Relaxed structures: C7H6P2

In C7H6P2, every P atom was replaced by As or Bi. Each began in the structure of C7H6P2, and the atoms and the lattice relaxed within its symmetry.

C7H6As2 (P21), relaxed in rVV10 (our DFT code):
{"group": "P2_1", "cell": {"a": 7.74, "b": 5.998, "c": 8.233, "beta": 110.48}, "sites": [["As", "2a", 0.1409, 0.0087, 0.2491], ["As", "2a", 0.2026, 0.4042, 0.1945], ["C", "2a", 0.2027, 0.9175, 0.6218], ["C", "2a", 0.2182, 0.0714, 0.5004], ["C", "2a", 0.2736, 0.9678, 0.7993], ["C", "2a", 0.3063, 0.2806, 0.556], ["C", "2a", 0.312, 0.4429, 0.4294], ["C", "2a", 0.365, 0.1706, 0.8558], ["C", "2a", 0.3814, 0.3256, 0.7361], ["H", "2a", 0.0674, 0.5322, 0.7887], ["H", "2a", 0.1335, 0.7584, 0.579], ["H", "2a", 0.2577, 0.8489, 0.8933], ["H", "2a", 0.3806, 0.6016, 0.4766], ["H", "2a", 0.4211, 0.2098, 0.9936], ["H", "2a", 0.4501, 0.4848, 0.7795]]}

C7H6As2 (P21), relaxed in r2SCAN+D3(BJ) (our DFT code):
{"group": "P2_1", "cell": {"a": 7.786, "b": 5.982, "c": 8.358, "beta": 112.53}, "sites": [["As", "2a", 0.1459, 0.0077, 0.2593], ["As", "2a", 0.2085, 0.392, 0.2048], ["C", "2a", 0.2015, 0.9189, 0.6236], ["C", "2a", 0.2187, 0.0706, 0.5048], ["C", "2a", 0.27, 0.9722, 0.7992], ["C", "2a", 0.3067, 0.2794, 0.5616], ["C", "2a", 0.3145, 0.4377, 0.4362], ["C", "2a", 0.3602, 0.1754, 0.8568], ["C", "2a", 0.3791, 0.3273, 0.74], ["H", "2a", 0.0618, 0.529, 0.7902], ["H", "2a", 0.1332, 0.7597, 0.58], ["H", "2a", 0.2531, 0.8555, 0.8913], ["H", "2a", 0.3831, 0.5965, 0.4831], ["H", "2a", 0.4137, 0.2171, 0.9932], ["H", "2a", 0.4476, 0.4863, 0.784]]}

C7H6Bi2 (P21), relaxed in rVV10 (our DFT code):
{"group": "P2_1", "cell": {"a": 8.127, "b": 6.587, "c": 8.436, "beta": 113.03}, "sites": [["Bi", "2a", 0.2478, 0.5008, 0.0856], ["Bi", "2a", 0.2594, 0.941, 0.9766], ["C", "2a", 0.1371, 0.1571, 0.4455], ["C", "2a", 0.2169, 0.9672, 0.4521], ["C", "2a", 0.2272, 0.3081, 0.5625], ["C", "2a", 0.3878, 0.9294, 0.579], ["C", "2a", 0.4001, 0.2735, 0.6937], ["C", "2a", 0.4786, 0.0777, 0.7002], ["C", "2a", 0.485, 0.436, 0.8101], ["H", "2a", 0.0044, 0.1884, 0.3473], ["H", "2a", 0.1339, 0.5798, 0.2265], ["H", "2a", 0.1479, 0.8484, 0.36], ["H", "2a", 0.1654, 0.4568, 0.5542], ["H", "2a", 0.4109, 0.5794, 0.784], ["H", "2a", 0.4491, 0.7814, 0.581]]}

C7H6Bi2 (P21), relaxed in r2SCAN+D3(BJ) (our DFT code):
{"group": "P2_1", "cell": {"a": 8.105, "b": 6.635, "c": 8.299, "beta": 111.67}, "sites": [["Bi", "2a", 0.0195, 0.5914, 0.7583], ["Bi", "2a", 0.109, 0.5156, 0.2593], ["C", "2a", 0.1743, 0.077, 0.4948], ["C", "2a", 0.2924, 0.2308, 0.5921], ["C", "2a", 0.3016, 0.4265, 0.5261], ["C", "2a", 0.4085, 0.1872, 0.7634], ["C", "2a", 0.4231, 0.5663, 0.628], ["C", "2a", 0.4641, 0.0189, 0.2031], ["C", "2a", 0.4731, 0.8289, 0.136], ["H", "2a", 0.1878, 0.9319, 0.5597], ["H", "2a", 0.2611, 0.4275, 0.1614], ["H", "2a", 0.3706, 0.1303, 0.1258], ["H", "2a", 0.3863, 0.7896, 0.0053], ["H", "2a", 0.4045, 0.0383, 0.8154], ["H", "2a", 0.4329, 0.7145, 0.5771]]}

C7H6As2 (P21), held on the lattice of C7H6P2, relaxed in HSE06+D3 (VASP):
{"group": "P2_1", "cell": {"a": 8.21, "b": 5.954, "c": 8.467, "beta": 116.67}, "sites": [["As", "2a", 0.0113, 0.6243, 0.7807], ["As", "2a", 0.1097, 0.5017, 0.2604], ["C", "2a", 0.1264, 0.0714, 0.4514], ["C", "2a", 0.2612, 0.2246, 0.5679], ["C", "2a", 0.2843, 0.4332, 0.5017], ["C", "2a", 0.3755, 0.1699, 0.7447], ["C", "2a", 0.4186, 0.5809, 0.6104], ["C", "2a", 0.4676, 0.0218, 0.2156], ["C", "2a", 0.4899, 0.8166, 0.1489], ["H", "2a", 0.1103, 0.9118, 0.5051], ["H", "2a", 0.2387, 0.4623, 0.1794], ["H", "2a", 0.3584, 0.0097, 0.7959], ["H", "2a", 0.3611, 0.1358, 0.1315], ["H", "2a", 0.4006, 0.7695, 0.0137], ["H", "2a", 0.4367, 0.7413, 0.56]]}

C7H6As2 (P21), held on the lattice of C7H6P2, relaxed in rVV10 (our DFT code):
{"group": "P2_1", "cell": {"a": 7.941, "b": 5.883, "c": 8.316, "beta": 115.91}, "sites": [["As", "2a", 0.0167, 0.605, 0.7862], ["As", "2a", 0.1006, 0.5029, 0.2519], ["C", "2a", 0.1267, 0.0603, 0.4538], ["C", "2a", 0.2611, 0.221, 0.5691], ["C", "2a", 0.2823, 0.4351, 0.5005], ["C", "2a", 0.3791, 0.1679, 0.7498], ["C", "2a", 0.4185, 0.5883, 0.6101], ["C", "2a", 0.4636, 0.0304, 0.2122], ["C", "2a", 0.4843, 0.8204, 0.143], ["H", "2a", 0.1142, 0.8979, 0.5116], ["H", "2a", 0.2406, 0.4664, 0.1724], ["H", "2a", 0.356, 0.1492, 0.1276], ["H", "2a", 0.3634, 0.0041, 0.8027], ["H", "2a", 0.3921, 0.7737, 0.0054], ["H", "2a", 0.4354, 0.7523, 0.558]]}

C7H6As2 (P21), held on the lattice of C7H6P2, relaxed in r2SCAN+D3(BJ) (our DFT code):
{"group": "P2_1", "cell": {"a": 7.955, "b": 5.865, "c": 8.314, "beta": 115.4}, "sites": [["As", "2a", 0.0114, 0.6155, 0.7824], ["As", "2a", 0.1059, 0.5032, 0.259], ["C", "2a", 0.1263, 0.0641, 0.4525], ["C", "2a", 0.2602, 0.2216, 0.5689], ["C", "2a", 0.2829, 0.4353, 0.5018], ["C", "2a", 0.3757, 0.1664, 0.7471], ["C", "2a", 0.418, 0.5867, 0.6108], ["C", "2a", 0.4665, 0.0265, 0.214], ["C", "2a", 0.4885, 0.8168, 0.1465], ["H", "2a", 0.1112, 0.9015, 0.5076], ["H", "2a", 0.2413, 0.4717, 0.1771], ["H", "2a", 0.3585, 0.0029, 0.7986], ["H", "2a", 0.3594, 0.1432, 0.1298], ["H", "2a", 0.3978, 0.7686, 0.0109], ["H", "2a", 0.4357, 0.7506, 0.56]]}
